Relaxed structures: V2CrFe

In V2CrFe, every V atom was replaced by Ti or Nb. Each began in the structure of V2CrFe, and the atoms and the lattice relaxed within its symmetry.

V2CrFe (P4/mmm), relaxed in PBEsol (VASP):
{"group": "P4/mmm", "cell": {"a": 2.849, "c": 5.704}, "sites": [["Cr", "1b", 0, 0, 0.5], ["Fe", "1a", 0, 0, 0], ["V", "2h", 0.5, 0.5, 0.2527]]}

Ti2CrFe (P4/mmm), held on the lattice of V2CrFe, relaxed in PBEsol (VASP):
{"group": "P4/mmm", "cell": {"a": 2.849, "c": 5.704}, "sites": [["Cr", "1b", 0, 0, 0.5], ["Fe", "1a", 0, 0, 0], ["Ti", "2h", 0.5, 0.5, 0.2463]]}
